BaSrPdAg3Ga4 (I212121)

BaSrPdAg3Ga4 was built from Ba2PdAu3Ga4 (P-4m2) by replacing Au by Ag, then replacing 50% of the Ba by Sr in an ordered pattern.

Method
Our DFT code relaxed the cell in r2SCAN, with our DFT code's soft PAW datasets, plane waves to 500 eV, Gaussian smearing of 0.1 eV. A copy was also relaxed with the hybrid HSE06 (our DFT code) and PBEsol (our DFT code).

Computing times, on virtual CPUs of a shared AMD EPYC server
Method | k-points | One run
r2SCAN (our DFT code) | 5×5×5 | 3.6 min on 2 CPUs
r2SCAN (VASP) | 5×5×5 | not given
PBEsol (our DFT code) | 5×5×5 | 2.5 min on 2 CPUs
r2SCAN+SOC (our DFT code) | 5×5×5 | 4.3 min on 8 CPUs
MS0 (VASP) | 5×5×5 | not given
HSE06 (our DFT code) | 5×5×5 | 2.7 min on 16 CPUs
One run is the wall time to compute the 20-atom cell from scratch, at fixed geometry with those k-points, plus any analysis of its bands, orbitals and charges, which differs between methods.

HSE06 tends to make a metal's bands too wide and its moments too large, so a GGA is often nearer to measurement. The density of states is a broadened average over interpolated bands, and can be 20% or more from the value at the Fermi level itself.

Structure
The crystal is orthorhombic (I212121). Its primitive cell in POSCAR format:
BaSrPdAg3Ga4
1.0
-4.5407 4.5407 0
-4.5522 -4.5522 0
4.5464 0.0058 10.7369
Ga Pd Sr Ba Ag
8 2 2 2 6
Direct
0.25 0.7843 0.5
0.75 0.2157 0.5
0.25 0.2161 0.5
0.75 0.7839 0.5
0.6988 0.1988 0.8977
0.1879 0.6879 0.8759
0.8012 0.8012 0.1023
0.3121 0.3121 0.1241
0.0124 0 0
0.4876 0.5 0
0.3713 0.8713 0.2426
0.1287 0.1287 0.7574
0.8777 0.3777 0.2554
0.6223 0.6223 0.7446
0.0149 0.5 0
0.4851 0 0
0.5761 0.0761 0.6522
0.0571 0.5571 0.6141
0.9239 0.9239 0.3478
0.4429 0.4429 0.3859

Stability
At 0 K, the machine-learned potential PET-MAD-S 1.6 finds no imaginary vibration in a supercell of 80 atoms.

Properties
Property | Method and value
Formation energy (eV/atom) | r2SCAN gives −0.400, HSE06 gives −0.397, PBEsol gives −0.398
Volume per atom (Å³) | r2SCAN gives 22.19, HSE06 gives 22.70, PBEsol gives 21.45
Density of states within 0.4 eV of E_F (states/eV per atom) | r2SCAN gives 0.51, HSE06 gives 0.43, PBEsol gives 0.54

It has no band gap in r2SCAN. It has none in HSE06 either.